Relaxed structures: FeIr3

In FeIr3, one Ir atom in 24 (site 2 of 2) was replaced by Y or Er. All runs used one cell of 32 atoms, in which the atoms and the lattice relaxed.

FeIr3 (started in P4/mmm), spin-polarized, relaxed in SOGGA (VASP):
{"group": "Pm-3m", "cell": {"a": 3.756}, "sites": [["Fe", "1a", 0, 0, 0], ["Ir", "3c", 0, 0.5, 0.5]]}

Y substituting for Ir (site 2 of 2) in FeIr3 (P4/mmm), 1 in 24, spin-polarized, relaxed in PBEsol (our DFT code):
{"group": "I4/mmm", "cell": {"a": 7.592, "c": 15.157}, "sites": [["Fe", "8f", 0.25, 0.25, 0.25], ["Fe", "8h", 0.2387, 0.2387, 0], ["Ir", "2a", 0, 0, 0], ["Ir", "4c", 0, 0.5, 0], ["Ir", "4d", 0, 0.5, 0.25], ["Ir", "4e", 0, 0, 0.2509], ["Ir", "16n", 0, 0.2502, 0.1251], ["Ir", "16n", 0, 0.2539, 0.371], ["Y", "2b", 0, 0, 0.5]]}

Y substituting for Ir (site 2 of 2) in FeIr3 (P4/mmm), 1 in 24, spin-polarized, relaxed in SOGGA (VASP):
{"group": "I4/mmm", "cell": {"a": 7.569, "c": 15.116}, "sites": [["Fe", "8f", 0.25, 0.25, 0.25], ["Fe", "8h", 0.239, 0.239, 0], ["Ir", "2a", 0, 0, 0], ["Ir", "4c", 0, 0.5, 0], ["Ir", "4d", 0, 0.5, 0.25], ["Ir", "4e", 0, 0, 0.2509], ["Ir", "16n", 0, 0.2502, 0.1251], ["Ir", "16n", 0, 0.2538, 0.3711], ["Y", "2b", 0, 0, 0.5]]}
